Relaxed structures from a DFT study of S on O's site in NbO2 (I41/a)

They can include metastable forms and reference structures, such as a clean host or a free molecule. Learned potentials proposed many of the starting structures, and made any amorphous part.

A periodic cell (Nb32O63S, charge -1, atomic moments summing to 0.9 μB), relaxed in r2SCAN:
96
Lattice="-6.8629 -6.8629 -2.9952 -6.8629 6.8629 -2.9952 0 0 -11.981" pbc="T T T"
Nb -11.814 -1.889 -16.546
O -12.022 0.18 -16.481
Nb -8.502 5.164 -15.172
O -7.04 -4.99 -15.04
O -10.633 -1.711 -14.958
O -7.051 1.599 -14.923
O -10.123 1.665 -14.933
Nb -8.645 -1.694 -14.779
O -6.559 5.114 -14.712
Nb -5.126 -1.588 -13.676
Nb -8.591 1.878 -13.643
O -12.03 0.356 -13.501
O -5.162 3.038 -13.493
O -8.527 3.784 -13.459
O -5.147 -3.593 -13.396
O -8.557 -3.226 -13.383
O -8.572 -0.173 -13.408
O -5.117 0.337 -13.436
Nb -12.027 -1.578 -13.343
Nb -5.299 -5.159 -12.148
Nb -8.408 -1.69 -12.096
O -3.655 -1.691 -12.119
O -10.456 -1.696 -12.033
O -6.449 -1.685 -11.994
O -9.933 1.696 -11.999
O -7.242 1.668 -11.976
O -3.258 1.782 -11.985
O -6.447 5.148 -12.02
O -7.225 -5.088 -11.932
Nb -11.863 1.676 -11.807
Nb -5.312 1.692 -11.827
Nb -8.393 5.17 -11.794
Nb -1.702 1.604 -10.65
O -5.152 3.258 -10.565
O -5.021 -3.829 -10.491
O -8.716 -3.012 -10.473
Nb -4.96 -1.894 -10.523
O -1.621 -0.301 -10.474
O -5.052 0.192 -10.484
O -8.554 3.582 -10.522
O -8.713 -0.371 -10.443
O -12.003 0.142 -10.44
Nb -8.587 -4.965 -10.316
Nb -8.597 1.579 -10.309
O -3.479 -1.683 -9.21
Nb -5.003 1.74 -9.156
O -7.02 -5.019 -9.023
S -6.649 -1.796 -8.962
O -3.071 1.731 -8.98
O -6.686 5.135 -8.963
O -10.911 -1.777 -8.92
O -7.032 1.614 -8.933
O -10.125 1.658 -8.909
Nb -9.012 -1.707 -8.759
Nb -5.135 4.973 -7.739
Nb -4.815 -1.571 -7.617
Nb -8.576 1.872 -7.634
O -1.662 -0.115 -7.512
O -5.026 0.34 -7.47
O -5.17 3.045 -7.467
O -8.563 3.784 -7.47
O -4.981 -3.627 -7.442
O -8.781 -3.26 -7.357
O -8.741 -0.188 -7.422
O -12.131 0.334 -7.431
Nb -5.291 -5.163 -6.159
Nb -1.809 -1.697 -6.165
O -6.531 5.148 -6.208
O -10.699 -1.707 -6.1
Nb -8.377 -1.711 -6.125
O -7.228 -5.066 -5.984
O -6.468 -1.728 -6.037
O -7.229 1.622 -6.03
O -9.964 1.753 -6.013
O -3.269 1.751 -6.02
O -3.727 -1.735 -5.859
Nb -11.884 1.739 -5.827
Nb -5.293 1.704 -5.82
Nb -8.454 5.173 -5.796
Nb -1.714 1.617 -4.653
O -5.178 0.141 -4.565
O -8.545 3.554 -4.555
O -5.125 -3.802 -4.547
O -8.715 -3.014 -4.53
O -8.681 -0.376 -4.528
O -1.711 -0.311 -4.471
Nb -5.544 5.285 -4.487
O -5.294 3.244 -4.441
Nb -8.604 -4.985 -4.33
Nb -5.136 -1.881 -4.329
Nb -8.591 1.588 -4.328
Nb -5.018 1.662 -3.163
O -6.711 -1.754 -3.07
O -3.594 -1.739 -3.029
O -3.109 1.673 -2.973
O -1.701 -0.091 -1.547

A periodic cell (Nb32O63S, charge +1, atomic moments summing to 0.9 μB), relaxed in r2SCAN:
96
Lattice="-6.8629 -6.8629 -2.9952 -6.8629 6.8629 -2.9952 0 0 -11.981" pbc="T T T"
O -12.011 0.335 -16.507
Nb -8.524 5.193 -15.159
O -10.653 -1.652 -14.976
O -10.097 1.649 -14.973
O -7.029 -5.008 -14.931
Nb -12.181 1.424 -14.944
O -7.03 1.657 -14.896
Nb -8.658 -1.677 -14.779
O -6.581 5.202 -14.7
Nb -5.122 -1.899 -13.661
Nb -8.58 1.895 -13.652
O -5.135 0.219 -13.574
O -5.159 3.059 -13.467
O -8.541 3.804 -13.464
Nb -5.011 4.976 -13.53
O -8.561 -3.207 -13.392
O -8.549 -0.154 -13.418
O -12.02 0.245 -13.409
O -5.096 -3.836 -13.223
Nb -8.441 -1.669 -12.112
O -3.674 -1.646 -12.102
Nb -5.289 1.42 -12.062
O -7.208 -5.076 -11.954
O -10.418 -1.703 -11.993
O -6.449 -1.638 -11.991
O -9.916 1.716 -12.025
O -3.263 1.779 -11.991
O -6.481 5.197 -11.983
O -7.228 1.681 -11.949
Nb -11.857 1.712 -11.827
Nb -8.449 5.176 -11.806
O -5.2 3.037 -10.759
O -12.001 0.141 -10.559
Nb -1.736 1.619 -10.644
O -5.043 -3.818 -10.544
O -8.652 -3.008 -10.453
Nb -5.006 -1.906 -10.538
O -1.669 -0.288 -10.458
O -5.052 0.36 -10.507
O -8.693 -0.372 -10.397
Nb -8.603 1.618 -10.357
O -8.594 3.608 -10.437
Nb -8.597 -5.004 -10.293
Nb -5.147 4.973 -10.332
O -3.542 -1.655 -9.232
O -7.024 -4.99 -9.025
O -7.039 1.61 -8.98
O -3.123 1.824 -8.987
Nb -5.035 2.029 -9.022
O -6.724 5.158 -9.021
O -10.915 -1.726 -8.932
Nb -9.049 -1.726 -8.88
S -6.612 -1.635 -8.941
O -10.115 1.63 -8.902
Nb -5.175 4.974 -7.777
O -1.674 -0.078 -7.591
Nb -8.572 1.871 -7.628
O -4.97 -3.593 -7.476
Nb -4.746 -1.514 -7.546
O -8.77 -0.276 -7.463
O -4.95 0.4 -7.481
O -8.549 3.764 -7.52
O -8.721 -3.138 -7.426
O -12.139 0.39 -7.43
O -5.226 3.041 -7.323
Nb -5.259 -5.176 -6.242
Nb -1.829 -1.632 -6.163
O -6.533 5.197 -6.205
O -10.721 -1.688 -6.052
Nb -8.359 -1.676 -6.06
O -7.235 1.564 -6.051
O -7.203 -5.037 -5.992
O -6.475 -1.686 -6.01
O -9.962 1.749 -5.982
O -3.266 1.822 -5.975
O -3.751 -1.704 -5.791
Nb -5.299 1.682 -5.762
Nb -8.454 5.186 -5.792
O -5.13 -3.821 -4.684
Nb -1.696 1.63 -4.621
O -8.69 -2.996 -4.543
O -8.651 -0.369 -4.53
O -1.718 -0.27 -4.456
O -5.152 0.136 -4.455
O -5.315 3.274 -4.456
O -8.512 3.574 -4.541
Nb -5.542 5.345 -4.473
Nb -8.572 -4.984 -4.327
Nb -5.141 -1.892 -4.253
Nb -8.551 1.621 -4.326
Nb -4.996 1.705 -3.169
Nb -5.013 -4.854 -2.992
O -6.742 -1.758 -3.032
O -3.56 -1.743 -3.002
O -3.076 1.766 -2.964
O -1.695 -0.071 -1.555

A periodic cell (Nb32O63S), relaxed in r2SCAN:
96
Lattice="-6.8629 -6.8629 -2.9952 -6.8629 6.8629 -2.9952 0 0 -11.981" pbc="T T T"
S -11.972 0.264 -16.496
O -7.025 -5.007 -15.001
O -10.648 -1.876 -15.006
O -10.132 1.78 -14.959
O -7.043 1.709 -14.947
Nb -8.717 -1.715 -14.831
Nb -5.106 -1.855 -13.677
Nb -8.587 1.869 -13.654
Nb -5.122 4.778 -13.687
O -5.14 0.226 -13.576
O -8.596 -0.163 -13.467
O -8.542 -3.247 -13.399
O -12.025 0.156 -13.392
O -5.17 2.861 -13.416
O -8.622 3.796 -13.444
O -5.166 -3.76 -13.188
Nb -1.82 -1.711 -12.157
Nb -8.426 -1.685 -12.148
O -7.222 -5.102 -11.978
O -10.41 -1.721 -11.956
O -6.46 -1.591 -11.95
Nb -5.321 1.376 -12.015
O -9.949 1.693 -12.038
O -7.227 1.664 -11.956
O -3.264 1.656 -11.993
O -6.476 5.026 -12.016
O -3.766 -1.658 -11.947
Nb -11.864 1.693 -11.849
Nb -8.398 5.156 -11.849
Nb -5.337 -5.175 -11.63
Nb -1.714 1.609 -10.669
O -5.179 2.999 -10.743
O -8.663 3.615 -10.556
O -8.559 -3.064 -10.517
O -8.611 -0.33 -10.489
O -1.657 -0.334 -10.476
O -12.033 0.145 -10.511
O -5.109 -3.64 -10.352
O -5.118 0.369 -10.353
Nb -8.62 -4.997 -10.327
Nb -5.123 -1.67 -10.313
Nb -8.631 1.594 -10.327
Nb -5.126 4.947 -10.32
O -7.034 -5.139 -9.091
O -6.689 -1.654 -9.059
O -10.645 -1.716 -9.008
O -3.613 -1.637 -8.972
O -7.054 1.773 -9.036
O -3.121 1.777 -9.023
Nb -5.024 2.043 -8.983
O -6.724 5.088 -8.972
O -10.142 1.72 -8.921
Nb -8.702 -1.721 -8.825
Nb -8.59 1.89 -7.651
Nb -5.132 4.991 -7.708
Nb -5.159 -1.509 -7.595
O -1.692 -0.145 -7.593
O -5.18 0.419 -7.553
O -5.196 -3.62 -7.503
O -8.618 -0.152 -7.469
O -12.018 0.422 -7.475
O -8.56 3.817 -7.497
O -8.519 -3.265 -7.43
Nb -12.019 -1.509 -7.365
O -5.157 3.058 -7.289
Nb -5.301 -5.186 -6.22
Nb -8.428 -1.692 -6.163
Nb -1.84 -1.68 -6.178
O -7.215 -5.171 -5.977
O -10.468 -1.86 -6.011
O -3.791 -1.677 -5.981
O -7.256 1.68 -6.019
O -3.287 1.688 -6.017
O -9.962 1.856 -6.029
O -6.459 5.165 -6.033
O -6.498 -1.665 -5.939
Nb -5.336 1.687 -5.762
Nb -8.413 5.174 -5.831
O -5.175 -3.774 -4.738
Nb -1.705 1.593 -4.679
O -8.551 3.607 -4.568
O -8.576 -3.059 -4.547
O -8.658 -0.339 -4.525
O -1.67 -0.329 -4.493
O -5.158 0.151 -4.456
O -5.172 3.251 -4.509
Nb -8.582 -4.985 -4.337
Nb -5.131 -1.859 -4.28
Nb -8.604 1.601 -4.318
Nb -4.982 1.69 -3.171
O -3.523 -1.668 -3.054
Nb -5.007 -4.694 -2.984
O -6.727 -1.756 -3.015
O -3.06 1.699 -2.995
O -6.687 4.977 -2.95
O -1.626 -0.152 -1.511

A periodic cell (Nb32O63S, charge +2), relaxed in r2SCAN:
96
Lattice="-6.8629 -6.8629 -2.9952 -6.8629 6.8629 -2.9952 0 0 -11.981" pbc="T T T"
S -11.95 0.262 -16.501
O -7.013 -5.015 -15
O -10.651 -1.875 -15.032
O -7.043 1.713 -14.981
O -10.125 1.772 -14.974
O -6.72 4.991 -14.87
Nb -8.724 -1.71 -14.836
Nb -5.122 -1.851 -13.671
Nb -8.579 1.856 -13.682
Nb -5.148 4.791 -13.653
O -5.136 0.228 -13.56
O -8.58 -0.157 -13.465
O -8.513 -3.239 -13.41
O -11.95 0.158 -13.401
O -5.209 2.877 -13.422
O -8.677 3.799 -13.443
O -5.154 -3.759 -13.182
Nb -8.483 -1.686 -12.158
Nb -1.794 -1.708 -12.162
O -9.923 1.71 -12.064
O -7.208 -5.135 -11.986
Nb -5.295 1.412 -12.005
O -3.252 1.678 -12.006
O -10.401 -1.734 -11.897
O -6.473 -1.594 -11.93
O -3.78 -1.647 -11.931
O -7.229 1.691 -11.947
O -6.544 5.017 -11.947
Nb -8.449 5.13 -11.875
Nb -11.863 1.7 -11.816
Nb -5.324 -5.186 -11.617
Nb -1.714 1.608 -10.664
O -5.153 3.017 -10.741
O -8.481 -3.07 -10.528
O -1.716 -0.348 -10.45
O -11.985 0.128 -10.494
O -5.097 -3.643 -10.362
Nb -5.14 -1.686 -10.438
O -8.578 -0.338 -10.395
O -5.132 0.353 -10.365
Nb -8.649 1.616 -10.405
O -8.793 3.671 -10.41
Nb -8.61 -5.035 -10.331
Nb -5.091 4.955 -10.325
O -7.001 -5.171 -9.118
O -7.074 1.825 -9.097
O -6.487 -1.686 -8.967
O -3.128 1.832 -9.038
Nb -5.049 2.016 -8.976
O -6.688 5.164 -9.036
O -10.64 -1.761 -8.94
Nb -8.732 -1.773 -8.89
O -3.808 -1.639 -8.949
O -10.102 1.647 -8.869
O -1.79 -0.157 -7.659
Nb -5.141 4.992 -7.696
O -8.462 -0.214 -7.591
Nb -8.569 1.879 -7.624
O -8.53 3.823 -7.58
O -5.135 -3.6 -7.482
O -12.04 0.396 -7.459
O -5.174 0.426 -7.548
O -8.405 -3.239 -7.421
Nb -12.099 -1.516 -7.37
Nb -5.164 -1.51 -7.39
O -5.184 3.059 -7.289
Nb -5.245 -5.191 -6.209
Nb -8.555 -1.676 -6.158
O -10.528 -1.892 -6.052
Nb -1.775 -1.602 -6.135
O -9.951 1.831 -6.074
O -6.486 5.156 -6.054
O -7.178 -5.181 -5.975
O -6.539 -1.646 -5.992
O -3.788 -1.586 -5.993
O -7.255 1.662 -6.02
O -3.281 1.724 -6.002
Nb -5.305 1.688 -5.756
Nb -8.433 5.173 -5.825
O -5.147 -3.76 -4.734
Nb -1.662 1.625 -4.683
O -8.57 -3.045 -4.555
O -8.602 3.607 -4.56
O -8.702 -0.348 -4.546
O -1.677 -0.313 -4.452
O -5.228 3.245 -4.498
Nb -8.553 -4.984 -4.351
O -5.179 0.153 -4.441
Nb -5.152 -1.856 -4.268
Nb -8.602 1.603 -4.336
Nb -4.96 1.691 -3.158
O -3.55 -1.698 -3.057
Nb -5.013 -4.687 -2.978
O -6.73 -1.727 -3.008
O -3.044 1.746 -3.017
O -1.678 -0.147 -1.529

A periodic cell (Nb32O63S, charge +1, atomic moments summing to 1 μB), relaxed in r2SCAN:
96
Lattice="-6.8629 -6.8629 -2.9952 -6.8629 6.8629 -2.9952 0 0 -11.981" pbc="T T T"
S -11.951 0.251 -16.498
O -7.025 -5.012 -14.997
O -10.643 -1.911 -14.977
O -10.129 1.776 -14.96
O -7.043 1.698 -14.937
Nb -8.696 -1.722 -14.849
Nb -5.081 -1.874 -13.68
Nb -8.589 1.869 -13.652
Nb -5.12 4.772 -13.69
O -5.125 0.209 -13.592
O -8.613 -0.179 -13.476
O -8.557 -3.241 -13.383
O -12.03 0.141 -13.408
O -5.176 2.859 -13.397
O -8.623 3.796 -13.442
O -5.165 -3.775 -13.195
Nb -1.814 -1.708 -12.156
Nb -8.413 -1.682 -12.14
O -7.225 -5.108 -11.98
O -10.449 -1.678 -12
O -6.456 -1.575 -11.972
Nb -5.322 1.346 -12.039
O -7.229 1.649 -11.96
O -9.953 1.691 -12.043
O -3.269 1.654 -11.996
O -6.48 5.007 -12.001
O -3.762 -1.66 -11.944
Nb -11.871 1.68 -11.858
Nb -8.409 5.159 -11.852
Nb -5.34 -5.187 -11.637
Nb -1.72 1.615 -10.671
O -5.19 2.966 -10.715
O -8.594 -3.058 -10.537
O -8.627 -0.338 -10.488
O -1.662 -0.334 -10.473
O -12.02 0.135 -10.506
O -8.662 3.62 -10.55
O -5.106 -3.647 -10.366
O -5.124 0.365 -10.373
Nb -5.123 4.93 -10.366
Nb -8.624 -4.998 -10.33
Nb -5.12 -1.689 -10.314
Nb -8.635 1.596 -10.334
O -7.035 -5.133 -9.105
O -6.691 -1.681 -9.072
O -10.65 -1.748 -9.017
O -3.622 -1.643 -8.966
O -7.062 1.756 -9.042
O -3.131 1.768 -9.024
Nb -5.031 2.018 -8.968
O -6.68 5.139 -9.005
O -10.14 1.722 -8.921
Nb -8.696 -1.723 -8.829
Nb -5.124 4.987 -7.683
Nb -5.172 -1.53 -7.595
O -1.698 -0.15 -7.586
O -5.19 0.41 -7.564
Nb -8.591 1.888 -7.649
O -5.193 -3.627 -7.508
O -8.625 -0.155 -7.482
O -12.018 0.412 -7.483
O -8.524 3.821 -7.512
O -8.514 -3.265 -7.429
Nb -12.02 -1.519 -7.372
O -5.171 3.053 -7.291
Nb -5.301 -5.191 -6.223
Nb -8.428 -1.69 -6.169
Nb -1.838 -1.679 -6.165
O -7.212 -5.172 -5.977
O -10.472 -1.869 -6.017
O -3.785 -1.669 -5.997
O -7.255 1.665 -6.023
O -3.291 1.684 -6.022
O -9.959 1.857 -6.031
O -6.452 5.157 -6.05
O -6.496 -1.662 -5.937
Nb -5.337 1.671 -5.761
Nb -8.414 5.175 -5.828
O -5.168 -3.775 -4.746
Nb -1.704 1.597 -4.68
O -8.569 -3.054 -4.555
O -8.538 3.605 -4.568
O -8.656 -0.347 -4.522
O -1.655 -0.327 -4.495
O -5.185 3.24 -4.521
O -5.154 0.151 -4.446
Nb -8.582 -4.987 -4.338
Nb -5.125 -1.865 -4.285
Nb -8.601 1.603 -4.317
Nb -4.985 1.695 -3.163
O -3.511 -1.682 -3.076
Nb -5.01 -4.703 -2.995
O -6.712 -1.772 -2.988
O -3.061 1.706 -2.997
O -6.681 4.972 -2.944
O -1.622 -0.151 -1.513

A periodic cell (Nb32O63S, charge +2), relaxed in r2SCAN:
96
Lattice="-6.8629 -6.8629 -2.9952 -6.8629 6.8629 -2.9952 0 0 -11.981" pbc="T T T"
S -12.138 0.272 -16.568
O -10.63 -1.772 -15.075
O -7.18 -4.949 -15.012
O -10.191 1.794 -15.026
O -7.122 1.722 -14.88
Nb -8.706 -1.627 -14.84
Nb -5.106 -1.841 -13.702
Nb -5.1 4.784 -13.708
O -5.115 0.239 -13.565
Nb -8.693 1.872 -13.644
O -12.038 0.168 -13.458
O -5.097 2.869 -13.456
O -8.58 -3.193 -13.432
O -8.612 -0.116 -13.385
O -8.646 3.806 -13.419
O -5.251 -3.758 -13.265
Nb -8.434 -1.651 -12.121
Nb -1.808 -1.7 -12.118
Nb -5.331 1.445 -12.053
O -3.774 -1.7 -11.967
O -6.471 -1.6 -11.984
Nb -11.939 1.701 -11.979
O -10.022 1.718 -11.997
O -7.206 1.687 -11.991
O -3.094 1.666 -11.976
O -6.485 5.013 -12.02
O -7.307 -5.115 -11.943
O -10.421 -1.698 -11.931
Nb -8.401 5.208 -11.875
Nb -5.339 -5.155 -11.706
O -5.044 3.019 -10.791
Nb -1.684 1.667 -10.686
O -8.665 3.672 -10.68
O -12.118 0.171 -10.597
O -8.588 -3.082 -10.476
O -8.598 -0.261 -10.505
Nb -8.659 -5.015 -10.354
O -5.198 -3.62 -10.407
Nb -5.128 -1.639 -10.355
O -1.675 -0.306 -10.442
O -5.053 0.394 -10.416
Nb -5.08 4.966 -10.36
Nb -8.608 1.692 -10.334
Nb -12.02 1.674 -9.288
O -6.728 4.993 -9.151
O -7.181 -5.171 -9.072
O -6.704 -1.595 -9.142
O -6.986 1.864 -9.054
O -10.669 -1.637 -9.047
O -3.652 -1.643 -8.97
O -3.042 1.774 -9.018
Nb -5.019 2.032 -9.026
Nb -8.705 -1.649 -8.856
O -10.127 1.737 -8.911
Nb -8.546 1.874 -7.68
Nb -5.159 5.001 -7.743
O -5.273 -3.65 -7.566
O -8.576 -3.265 -7.635
Nb -5.21 -1.52 -7.625
O -5.172 0.419 -7.591
O -1.714 -0.26 -7.469
O -12.041 0.444 -7.492
Nb -12.029 -1.505 -7.423
O -8.625 -0.127 -7.437
O -8.532 3.838 -7.358
O -5.038 3.067 -7.324
Nb -8.445 -1.721 -6.184
O -3.804 -1.78 -6.096
O -6.483 5.205 -6.066
O -7.113 -5.175 -5.988
O -10.472 -1.882 -6.039
Nb -1.849 -1.845 -6.015
O -7.23 1.707 -6.02
O -3.194 1.66 -6.019
O -9.989 1.91 -6.036
O -6.521 -1.689 -5.947
Nb -5.319 1.693 -5.83
Nb -8.437 5.228 -5.774
O -5.223 -3.776 -4.788
Nb -8.59 -4.973 -4.678
O -1.695 -0.35 -4.588
O -8.662 -0.31 -4.598
O -8.559 3.639 -4.552
O -8.581 -3.051 -4.464
O -5.1 0.141 -4.546
O -5.173 3.249 -4.54
Nb -8.628 1.622 -4.351
Nb -1.741 1.592 -4.427
Nb -5.129 -1.86 -4.321
Nb -5.192 1.666 -3.236
Nb -5.016 -4.72 -3.059
O -3.521 -1.621 -3.075
O -6.713 -1.674 -3.048
O -3.224 1.717 -2.983
O -6.682 4.936 -2.945
O -1.631 -0.107 -1.361

A periodic cell (Nb32O63S, charge +1, atomic moments summing to 0.9 μB), relaxed in r2SCAN:
96
Lattice="-6.8629 -6.8629 -2.9952 -6.8629 6.8629 -2.9952 0 0 -11.981" pbc="T T T"
S -11.943 0.252 -16.491
O -7.039 -5.035 -14.968
O -10.624 -1.893 -15.035
O -10.133 1.796 -14.964
O -7.052 1.714 -14.933
Nb -8.7 -1.728 -14.817
Nb -5.1 -1.866 -13.67
Nb -5.111 4.768 -13.692
O -5.145 0.219 -13.583
Nb -8.605 1.855 -13.646
O -8.597 -0.164 -13.457
O -8.543 -3.261 -13.362
O -11.963 0.144 -13.397
O -5.163 2.855 -13.413
O -8.621 3.806 -13.423
O -5.204 -3.774 -13.187
Nb -8.429 -1.68 -12.13
Nb -1.814 -1.709 -12.136
O -6.463 -1.595 -11.951
Nb -5.339 1.362 -12.024
O -3.272 1.628 -11.971
O -9.973 1.726 -12.03
O -7.235 1.691 -11.958
O -6.479 5.026 -11.984
O -7.245 -5.176 -11.937
O -10.395 -1.734 -11.896
O -3.766 -1.661 -11.946
Nb -8.389 5.175 -11.893
Nb -11.906 1.69 -11.844
Nb -5.342 -5.199 -11.627
O -5.147 2.983 -10.745
Nb -1.727 1.631 -10.643
O -8.657 3.688 -10.558
O -8.605 -0.282 -10.517
O -12.053 0.134 -10.514
O -5.128 -3.65 -10.372
O -8.572 -3.09 -10.448
O -1.668 -0.35 -10.443
O -5.125 0.364 -10.361
Nb -8.638 -5.006 -10.315
Nb -5.12 -1.688 -10.322
Nb -8.641 1.637 -10.343
Nb -5.072 4.934 -10.322
O -7.054 -5.197 -9.129
O -6.7 -1.606 -9.114
O -6.704 5.029 -9.097
O -10.645 -1.681 -9.015
O -3.117 1.714 -8.977
O -7.059 1.802 -9.023
Nb -5.031 2.035 -8.988
O -3.642 -1.642 -8.932
O -10.163 1.751 -8.94
Nb -8.697 -1.64 -8.831
Nb -8.603 1.828 -7.662
Nb -5.142 4.985 -7.707
O -8.501 -3.245 -7.578
Nb -5.208 -1.516 -7.596
O -5.26 -3.619 -7.504
O -1.716 -0.27 -7.484
O -12.019 0.423 -7.473
O -5.205 0.416 -7.546
Nb -12.02 -1.511 -7.378
O -8.656 -0.132 -7.372
O -8.55 3.799 -7.449
O -5.105 3.05 -7.289
Nb -5.314 -5.185 -6.227
Nb -8.432 -1.722 -6.155
O -3.798 -1.72 -6.052
O -10.468 -1.901 -6.023
Nb -1.848 -1.744 -6.012
O -3.257 1.644 -5.974
O -7.257 1.696 -6.014
O -9.971 1.886 -6.013
O -6.47 5.159 -6.038
O -7.242 -5.172 -5.941
O -6.511 -1.66 -5.915
Nb -5.343 1.682 -5.772
Nb -8.418 5.165 -5.786
O -5.194 -3.775 -4.74
Nb -1.693 1.613 -4.595
O -8.572 -3.071 -4.542
O -8.653 -0.356 -4.521
O -1.635 -0.349 -4.546
O -5.129 0.149 -4.467
O -5.17 3.245 -4.517
O -8.549 3.608 -4.531
Nb -8.593 -4.99 -4.302
Nb -5.127 -1.863 -4.287
Nb -8.607 1.583 -4.323
Nb -5.007 1.684 -3.175
O -3.517 -1.657 -3.058
Nb -5.018 -4.693 -2.992
O -6.713 -1.766 -3.023
O -3.059 1.711 -2.99
O -6.681 4.981 -2.937
O -1.635 -0.153 -1.487

A periodic cell (Nb64O127S), relaxed in r2SCAN:
192
Lattice="6.8629 6.8629 8.9857 -6.8629 6.8629 8.9857 0 -13.7257 5.9905" pbc="T T T"
O -0.368 -5.192 2.997
O 0.396 -1.819 2.969
O -0.376 1.784 2.983
Nb 1.526 1.654 3.244
O -1.665 -0.157 4.421
O 1.694 0.206 4.582
O 1.815 3.096 4.606
Nb 1.729 -1.877 4.687
Nb -1.736 1.873 4.652
Nb -1.833 -1.703 5.806
O 0.13 -8.545 5.943
O -0.183 -5.083 5.918
O -0.151 1.735 5.91
O -0.173 -11.861 5.982
Nb 1.849 -4.961 6.046
O 0.145 -1.786 6.047
O -3.255 1.703 5.966
O 3.773 1.675 5.978
Nb 1.856 1.667 6.225
Nb 1.727 -8.541 7.319
Nb -1.711 -4.99 7.319
Nb 1.737 -1.896 7.299
Nb -1.699 1.583 7.309
Nb 1.724 5.261 7.351
O -1.736 -10.101 7.545
O 1.698 -6.505 7.481
O -1.741 -3.062 7.506
O -1.699 -0.345 7.492
O 1.688 0.127 7.55
O -1.671 3.601 7.54
O -1.73 -7.011 7.556
O 1.677 3.223 7.575
O 1.726 -3.843 7.697
Nb -5.144 5.341 7.68
O 1.671 -10.512 7.794
Nb -5.008 1.672 8.744
Nb -1.555 -8.558 8.836
Nb 5.039 5.132 8.815
Nb -1.566 5.161 8.833
O -3.597 -1.699 8.935
Nb 1.546 1.671 8.875
O -0.375 -5.172 8.983
O 3.589 -5.17 8.981
O -3.084 -5.126 8.965
O 3.105 -1.752 8.964
O 0.375 -1.748 8.957
O -3.082 1.699 8.969
O -0.379 1.688 9.011
O 3.602 1.691 9.012
O -3.599 4.971 9.011
O 3.101 5.114 8.995
O 0.367 5.15 9.021
O 0.375 -8.515 9.054
Nb -1.544 -1.708 9.135
Nb 1.541 -5.219 9.231
Nb -5.128 -1.683 10.309
Nb 5.131 1.863 10.313
Nb -5.128 4.738 10.322
O -1.729 -3.26 10.418
O -1.71 -0.172 10.434
O -5.122 0.304 10.447
O 1.73 7.009 10.429
S -5.084 7.134 10.397
O -1.732 -9.918 10.471
O -1.734 -7.203 10.49
O 1.721 -3.629 10.451
O 5.146 -0.173 10.515
O 1.73 0.321 10.478
O -5.119 2.85 10.513
O 1.736 3.046 10.453
O -1.71 3.791 10.458
O 5.119 3.784 10.52
O -1.777 6.533 10.456
O 5.207 6.522 10.467
O 1.795 -6.696 10.577
O 5.216 -3.258 10.559
Nb 1.726 -1.615 10.637
Nb -1.749 1.865 10.637
Nb 1.736 4.979 10.647
Nb 1.736 -8.675 10.66
Nb -1.741 -5.271 10.659
Nb -5.309 -5.213 11.764
Nb -1.843 -1.708 11.807
Nb 5.321 -1.694 11.828
Nb 1.841 8.546 11.802
O 0.177 -8.595 11.947
Nb 1.857 -5.122 11.891
O -0.169 1.723 11.872
O 3.758 1.71 11.942
O 0.174 5.149 11.917
O 3.276 5.176 11.941
O -3.787 -8.589 12
O 3.27 -8.569 11.991
O -3.282 -5.136 12.028
O -0.186 -5.143 12.028
O 3.791 -5.126 11.988
O -3.772 -1.659 12.012
O 0.181 -1.737 12.018
O 3.271 -1.731 11.997
O -6.472 -1.595 12.015
O -3.254 1.665 11.999
O -3.782 5.027 11.973
O -0.185 8.601 12.041
O 3.774 8.574 11.989
O -3.263 8.67 11.978
Nb -5.323 1.455 12.071
Nb -1.849 5.15 12.138
Nb 5.324 5.157 12.119
Nb -1.854 -8.57 12.16
Nb 1.832 1.706 12.153
Nb -1.742 -4.977 13.323
O -5.181 -3.738 13.266
Nb 1.736 -1.862 13.307
Nb -1.681 1.589 13.307
O -5.157 3.042 13.268
Nb 1.725 5.27 13.308
Nb -1.742 8.752 13.324
O 5.112 3.61 13.398
O -1.779 -7.02 13.536
O 5.18 -7.027 13.477
O -5.147 -6.477 13.484
O 1.695 -6.537 13.506
O 1.708 -3.8 13.533
O -1.702 -3.044 13.487
O 5.139 -3.04 13.457
O -1.657 -0.337 13.472
O 5.101 -0.334 13.455
O 1.718 0.156 13.507
O 1.705 3.26 13.526
O -1.644 3.61 13.521
O -1.732 6.705 13.482
O 1.713 7.206 13.473
O 1.749 9.902 13.477
Nb 5.149 -4.974 13.63
O -5.126 0.283 13.61
Nb 5.087 1.593 13.643
Nb -5.126 -1.792 13.697
Nb 1.551 1.699 14.802
Nb -1.557 5.172 14.802
O -0.385 -5.177 14.948
O 3.598 -5.151 14.914
O -3.096 1.777 14.912
O -0.385 8.562 14.948
O -3.114 -4.957 14.971
Nb -5.022 -4.605 15.025
O -3.536 -1.66 14.951
O 0.4 -1.708 14.951
O 3.074 -1.722 14.967
O -0.373 1.709 15.018
O 3.584 1.714 15.048
O -3.555 5.137 15.013
O 3.091 5.15 14.976
O 0.385 5.156 14.987
Nb 1.546 -5.165 15.146
Nb -1.545 -1.684 15.134
Nb 1.544 8.574 15.098
Nb 5.019 -1.683 15.151
Nb 5.127 -5.263 16.298
O 1.697 -3.616 16.44
O -1.652 -3.233 16.435
O -1.702 -0.141 16.428
O 1.719 3.057 16.434
O -1.714 3.807 16.444
O 1.71 7.021 16.382
O 1.694 10.113 16.406
O -1.715 10.456 16.387
O 1.697 0.338 16.465
O -1.697 6.515 16.47
Nb -1.732 -5.253 16.644
Nb 1.725 -1.596 16.63
Nb -1.741 1.879 16.642
Nb 1.734 4.979 16.615
Nb -1.713 8.445 16.643
Nb -1.834 -1.682 17.806
O -0.176 1.747 17.908
O 0.19 5.144 17.913
O -3.76 -1.677 18.004
O 0.186 -1.72 18.038
O 3.264 -1.714 18.007
O -0.164 8.563 18.021
O 0.174 11.807 18.038
Nb 1.855 1.696 18.089
Nb -1.842 5.142 18.135
Nb 1.737 -1.894 19.313
Nb -1.716 1.597 19.296
O 1.756 0.135 19.443
O -1.721 -3.041 19.499
O -1.702 -0.333 19.501
O 1.701 3.231 19.521
O 0.4 -1.693 20.958
O -0.364 1.681 20.995
Nb -1.538 -1.696 21.128
